Monoclinic CoNi2Al3 from first principles

The starting structure is that of NiAl (Pm-3m), with 1/3 of the Ni replaced by Co in one ordered arrangement.

How was it computed?
We optimised the atoms and lattice with plane-wave PBEsol in VASP, keeping the symmetry. For comparison we relaxed it with the machine-learned potential PET-OMat-S.

Computing times, on virtual CPUs of a shared server
Method | k-points | One run
PBEsol (VASP) | 7×9×5 | 3.6 min on 2 CPUs
PET-OMat-S | n/a | under 1 s on 1 CPU
One run is the wall time to compute the 12-atom cell from scratch, at fixed geometry with those k-points, plus any analysis of its bands, orbitals and charges, which differs between methods.

The density of states is a broadened average over interpolated bands, and can be 20% or more from the value at the Fermi level itself. The properties listed below are for a state with no moment on Co or Ni.

Where are the atoms?
The crystal is monoclinic (P21/m). Its primitive cell in extended XYZ format, in Å:
12
Lattice="4.9351 0 0.0159 0 4.0192 0 0.0225 0 7.0086" pbc="T T T"
Al 0.836 1.005 2.934
Al 2.491 1.005 5.244
Al 0.853 3.014 6.419
Al 4.104 1.005 0.605
Al 2.466 3.014 1.781
Al 4.122 3.014 4.091
Co 3.29 1.005 2.928
Co 1.668 3.014 4.097
Ni 1.642 1.005 0.6
Ni 0.037 1.005 5.247
Ni 3.316 3.014 6.424
Ni 4.921 3.014 1.778

What does the calculation predict?
Property | PBEsol | PET-OMat-S
Formation energy (eV/atom) | −0.651 | −0.625
Volume per atom (Å³) | 11.58 | 11.91
Bulk modulus (GPa) | n/a | 161
Density of states within 0.4 eV of E_F (states/eV per atom) | 0.54 | n/a

It has no band gap in PBEsol, and the states at the Fermi level are mainly Ni d and Co d.

What is known of its stability?
At 0 K, PET-OMat-S finds no imaginary vibration in a supercell of 48 atoms.